Relaxed structures: VWFe4Al2

In VWFe4Al2, one Fe atom in 16 was replaced by Cr, Ni or Zn. All runs used one cell of 32 atoms, in which the atoms and the lattice relaxed.

VWFe4Al2 (P4/mmm), spin-polarized, relaxed in PBEsol:
{"group": "P4/mmm", "cell": {"a": 4.043, "c": 5.718}, "sites": [["Al", "1a", 0, 0, 0], ["Al", "1d", 0.5, 0.5, 0.5], ["Fe", "4i", 0, 0.5, 0.2536], ["V", "1b", 0, 0, 0.5], ["W", "1c", 0.5, 0.5, 0]]}

Zn substituting for Fe in VWFe4Al2 (P4/mmm), 1 in 16, spin-polarized, relaxed in PBEsol:
32
Lattice="0 8.116 0 -8.12 0 0 4.06 4.058 5.7425" pbc="T T T"
Al -4.06 4.068 0.004
Al -4.06 8.106 0.004
Fe -6.089 4.052 1.445
Fe -2.031 4.052 1.445
Fe -4.06 6.087 1.449
Fe -6.089 8.122 1.445
Fe -2.031 8.122 1.445
Fe -4.06 2.029 1.452
Zn 0 2.029 1.545
Fe 0 6.087 1.456
V -4.06 4.057 2.868
V 0 4.131 2.914
Al -6.074 6.087 2.856
Al -2.046 6.087 2.856
V 0 8.043 2.914
V -4.06 8.117 2.868
Al -6.049 10.145 2.888
Al -2.071 10.145 2.888
Fe -2.029 4.059 4.28
Fe 2.029 4.059 4.28
Fe -4.06 6.087 4.284
Fe 0 6.087 4.282
Fe -2.029 8.115 4.28
Fe 2.029 8.115 4.28
Fe -4.06 10.145 4.302
Fe 0 10.145 4.283
Al -4.06 4.052 5.729
W -1.995 6.087 5.709
W 1.995 6.087 5.709
Al -4.06 8.122 5.729
W -2.03 10.145 5.739
W 2.03 10.145 5.739
